Computed properties of Cd2Sn2HgTe5 (C2/m)

This crystal was modelled from Cd2Sn2HgSe5 (C2/m; itself made from CdSe by substitution) by replacing Se by Te.

Method
PBEsol: plane-wave DFT (our DFT code), gave the structure
HSE06: hybrid DFT (our DFT code), relaxed for itself
PET-MAD-S 1.6: machine-learned potential, relaxed for itself
r2SCAN: meta-GGA DFT (our DFT code), relaxed for itself

Computing times, on virtual CPUs of a shared AMD EPYC server
Method | k-points | One run
PBEsol (our DFT code) | 7×7×5 | 2.7 min on 1 CPU
MS-PBEl (VASP) | 7×7×5 | not given
r2SCAN (our DFT code) | 7×7×5 | 71 s on 2 CPUs
HSE06 (our DFT code) | 7×7×5 | 3.1 min on 16 CPUs
HSE06 (VASP) | 4×4×3 | not given
PET-MAD-S 1.6 | n/a | under 1 s on 1 CPU
One run is the wall time to compute the 10-atom cell from scratch, at fixed geometry with those k-points, plus any analysis of its bands, orbitals and charges, which differs between methods.

A machine-learned potential finds that this structure, once disturbed, distorts and gains at least 7 meV per atom. HSE06 tends to make a metal's bands too wide and its moments too large, so a GGA is often nearer to measurement. The density of states is a broadened average over interpolated bands, and can be 20% or more from the value at the Fermi level itself.

Properties
Property | PBEsol | HSE06 | PET-MAD-S 1.6 | r2SCAN
Formation energy (eV/atom) | −0.245 | −0.286 | −0.299 | −0.288
Volume per atom (Å³) | 28.41 | 29.43 | 29.85 | 29.63
Bulk modulus (GPa) | n/a | n/a | 45 | 48
Density of states at E_F (states/eV per atom) | 0.27 | 0.22 | n/a | 0.26
Shear modulus (GPa) | n/a | n/a | 19 | 21
Debye temperature from elasticity (K) | n/a | n/a | 176 | 182
Highest phonon at Γ (cm⁻¹) | n/a | n/a | 113 | 114

It has no band gap in PBEsol. It has none in HSE06 either.

Stability
At 0 K, r2SCAN finds no imaginary vibration at the zone centre.

Structure
Monoclinic, C2/m (No. 12), with a = 13.603 Å, b = 6.086 Å, c = 9.651 Å, β = 134.7°
Te 2a (0, 0, 0), 4i (0.1921, 0, 0.788), 4i (0.3929, 0, 0.596)
Cd 4i (0.0961, 0, 0.393)
Sn 4i (0.3040, 0, 0.204)
Hg 2b (0, 1/2, 0)